Relaxed structures: Ga2B2N3As

Hydrostatic pressure was applied to Ga2B2N3As. The atoms and the lattice relaxed at each pressure.

Ga2B2N3As (Pmm2), at 2 GPa, relaxed in rev-vdW-DF2 (VASP):
{"group": "Pmm2", "cell": {"a": 3.075, "b": 6.415, "c": 5.395}, "sites": [["As", "1d", 0.5, 0.5, 0.6771], ["B", "1b", 0, 0.5, 0.4566], ["B", "1d", 0.5, 0.5, 0.0572], ["Ga", "1a", 0, 0, 0.155], ["Ga", "1c", 0.5, 0, 0.6562], ["N", "1a", 0, 0, 0.825], ["N", "1b", 0, 0.5, 0.1825], ["N", "1c", 0.5, 0, 0.3237]]}

Ga2B2N3As (Pmm2), at 4 GPa, relaxed in rev-vdW-DF2 (VASP):
{"group": "Pmm2", "cell": {"a": 3.068, "b": 6.184, "c": 5.383}, "sites": [["As", "1d", 0.5, 0.5, 0.6801], ["B", "1b", 0, 0.5, 0.4595], ["B", "1d", 0.5, 0.5, 0.0605], ["Ga", "1a", 0, 0, 0.152], ["Ga", "1c", 0.5, 0, 0.6533], ["N", "1a", 0, 0, 0.8223], ["N", "1b", 0, 0.5, 0.1851], ["N", "1c", 0.5, 0, 0.3206]]}

Ga2B2N3As (Pmm2), at 6 GPa, relaxed in rev-vdW-DF2 (VASP):
{"group": "Pmm2", "cell": {"a": 3.061, "b": 6.015, "c": 5.372}, "sites": [["As", "1d", 0.5, 0.5, 0.6832], ["B", "1b", 0, 0.5, 0.4625], ["B", "1d", 0.5, 0.5, 0.064], ["Ga", "1a", 0, 0, 0.1488], ["Ga", "1c", 0.5, 0, 0.6501], ["N", "1a", 0, 0, 0.8194], ["N", "1b", 0, 0.5, 0.188], ["N", "1c", 0.5, 0, 0.3172]]}

Ga2B2N3As (Pmm2), at 8 GPa, relaxed in rev-vdW-DF2 (VASP):
{"group": "Pmm2", "cell": {"a": 3.056, "b": 5.879, "c": 5.361}, "sites": [["As", "1d", 0.5, 0.5, 0.6866], ["B", "1b", 0, 0.5, 0.4658], ["B", "1d", 0.5, 0.5, 0.0678], ["Ga", "1a", 0, 0, 0.1454], ["Ga", "1c", 0.5, 0, 0.6467], ["N", "1a", 0, 0, 0.8162], ["N", "1b", 0, 0.5, 0.1912], ["N", "1c", 0.5, 0, 0.3137]]}
